Sc3BiS6 (P21/m)

The starting structure is a calculated one from the Alexandria database (agm006004418).

The geometry is from r2SCAN (VASP, 450 eV cutoff) under symmetry constraints. Single-point runs followed with the hybrid HSE06 (VASP). Values from PBEsol (VASP) and the machine-learned potential PET-OMat-S follow a separate relaxation.

Computing times, on virtual CPUs of a shared Intel Xeon server
Method | k-points | One run
r2SCAN (VASP) | 2×5×2 | 3.6 min on 4 CPUs
PBEsol (VASP) | 2×5×2 | 3.9 min on 2 CPUs
SCAN (VASP) | 2×5×2 | 5.1 min on 4 CPUs
v2-sregTM (VASP) | 2×5×2 | 3.7 min on 4 CPUs
r2SCANh (VASP) | 1×3×1 | 2.9 min on 4 CPUs
HSE06 (VASP) | 1×3×1 | 2.6 min on 4 CPUs
PET-OMat-S | n/a | under 1 s on 1 CPU
One run is the wall time to compute the 20-atom cell from scratch, at fixed geometry with those k-points, plus any analysis of its bands, orbitals and charges, which differs between methods.

Spin-orbit coupling is left out of the properties listed below, though the crystal holds Bi. The formation energy's elemental references include the S8 molecule.

Property | Method and value
Band gap (eV) | r2SCAN gives 1.85, HSE06 gives 2.45, PBEsol gives 1.39
Formation energy (eV/atom) | r2SCAN gives −1.719, PBEsol gives −1.546, PET-OMat-S gives −1.481
Volume per atom (Å³) | r2SCAN gives 21.05, PBEsol gives 20.27, PET-OMat-S gives 21.16
Bulk modulus (GPa) | PET-OMat-S gives 69
Harmonic-mean electron mass (m_e) | r2SCAN gives 1.204, PBEsol gives 1.068
Harmonic-mean hole mass (m_e) | r2SCAN gives 0.76, PBEsol gives 0.70

In r2SCAN the gap is nearly direct; the valence edge is mainly S p; the conduction edge is mainly Sc d.

At 0 K, PET-OMat-S finds no imaginary vibration in a supercell of 80 atoms.

Monoclinic, P21/m (No. 11), with a = 10.755 Å, b = 3.817 Å, c = 10.890 Å, β = 109.6°
S 2e (0.8778, 1/4, 0.0301), 2e (0.6089, 1/4, 0.4423), 2e (0.4803, 3/4, 0.1146), 2e (0.2781, 1/4, 0.2284), 2e (0.2024, 1/4, 0.7531), 2e (0.0804, 1/4, 0.4161)
Sc 2e (0.1607, 3/4, 0.5859), 2e (0.5585, 1/4, 0.6630), 2e (0.3306, 1/4, 0.0050)
Bi 2e (0.0352, 3/4, 0.1917)

Bi has 8 S at 2.76 to 3.15 Å.